Computed properties of Zn4SnSb (P4/mmm)

Zn4SnSb was built from Mg4SnSb (P4/mmm) by replacing Mg by Zn.

We optimised the atoms and lattice with plane-wave PBEsol in our DFT code, keeping the symmetry. For comparison we relaxed it with the hybrid HSE06 (our DFT code).

Computing times, on virtual CPUs of a shared AMD EPYC server
Method | k-points | One run
PBEsol (our DFT code) | 8×8×6 | 30 s on 1 CPU
revTPSS (VASP) | 8×8×6 | not given
HSE06 (our DFT code) | 7×7×5 | 34 s on 4 CPUs
HISS+SOC (our DFT code) | 7×7×5 | 86 s on 12 CPUs
One run is the wall time to compute the 6-atom cell from scratch, at fixed geometry with those k-points, plus any analysis of its bands, orbitals and charges, which differs between methods.

The cell's proportions changed by 36% as it relaxed. A machine-learned potential finds that this structure, once disturbed, distorts and gains at least 21 meV per atom. The plasma energy is the unscreened one, from the bands' slopes on the Fermi surface, which was sampled on a fine grid of its own, and not on the k-mesh. It is not the plasmon's energy, which is shifted by transitions between bands. Among metals that have been measured, Drude fits to optical data mostly come within 10% of such values for simple and noble metals. They are up to about 40% lower for transition metals and their compounds, and lower still for strongly correlated ones. The mean over directions is a root mean square, and can be far from the value in any one direction: here the values in the basal plane and along c differ by a factor of up to 2.2. The product ρλ of resistivity and mean free path follows from the Fermi surface alone, which was sampled on a fine grid of its own, and not on the k-mesh. It assumes one mean free path λ for all electrons, and gives neither ρ nor λ by itself. The smaller it is, the less resistivity a thin film's or wire's surfaces add. As a guide to real films it is rough: among metals that have been measured, fits to resistivity against thickness match it for some, and are larger for most, at times tenfold. The mean over directions is a harmonic one, and can be far from the value in any one direction: here the values in the basal plane and along c differ by a factor of up to 3.7. HSE06 tends to make a metal's bands too wide and its moments too large, so a GGA is often nearer to measurement.

The crystal is tetragonal, P4/mmm (No. 123), with a = 4.934 Å, c = 5.198 Å. Its sites are Zn 4i (0, 1/2, 0.249); Sn 1a (0, 0, 0); Sb 1d (1/2, 1/2, 1/2).

At 0 K, PBEsol finds no imaginary vibration at the zone centre, though PBEsol in the program VASP finds a vibration that is very soft or unstable. In PBEsol it is unstable against its elements.

Method | Formation energy (eV/atom) | Volume per atom (Å³) | Drude plasma energy (mean over directions), in eV | Resistivity times mean free path, ρλ (mean over directions), in 10⁻¹⁶ Ω m²
PBEsol | 0.141 | 21.09 | 5.46 | 16.3
HSE06 | 0.103 | 22.16 | n/a | n/a

It has no band gap in PBEsol. It has none in HSE06 or HISS+SOC either. VdW-DF2 in the program VASP disagrees on the volume per atom, giving 26.10 Å³. Local-orbital LDA in the program SIESTA disagrees on the formation energy, giving 0.327 eV/atom.